Computed properties of LaPd2As2 (P4/mmm)

LaPd2As2 was derived from BaPd2As2 (P4/mmm) by replacing Ba by La.

How was it computed?
The geometry is from PBE (420 eV cutoff) under symmetry constraints. Values from the machine-learned potential PET-OMat-S and r2SCAN follow a separate relaxation.

Computing times, on virtual CPUs of a shared Intel Xeon (Granite Rapids) server
Method | k-points | One run
PBE | 9×9×7 | 20 s on 1 CPU
r2SCAN | 9×9×7 | 30 s on 1 CPU
PET-OMat-S | n/a | under 1 s on 1 CPU
One run is the wall time to compute the 5-atom cell from scratch, at fixed geometry with those k-points, plus any analysis of its bands, orbitals and charges, which differs between methods.

The density of states is a broadened average over interpolated bands, and can be 20% or more from the value at the Fermi level itself. PBE: This metal's shear constants change too much with the k-mesh or smearing to give.

Where are the atoms?
The crystal is tetragonal (P4/mmm). Its primitive cell in extended XYZ format, in Å:
5
Lattice="4.235 0 0 0 4.235 0 0 0 5.6244" pbc="T T T"
As 2.117 2.117 4.293
As 2.117 2.117 1.331
Pd 2.117 0 2.812
Pd 0 2.117 2.812
La 0 0 0

What does the calculation predict?
Property | PBE | PET-OMat-S | r2SCAN
Formation energy (eV/atom) | −0.866 | −0.863 | −0.952
Volume per atom (Å³) | 20.17 | 20.02 | 19.91
Bulk modulus (GPa) | 93 | 91 | n/a
Density of states at E_F (states/eV per atom) | 0.39 | n/a | 0.34
Highest phonon at Γ (cm⁻¹) | 196 | 201 | 200

It has no band gap in PBE.

What is known of its stability?
At 0 K, PBE finds no imaginary vibration at the zone centre, though PET-OMat-S finds it unstable, with imaginary vibration in a supercell of 40 atoms (down to 44i cm⁻¹).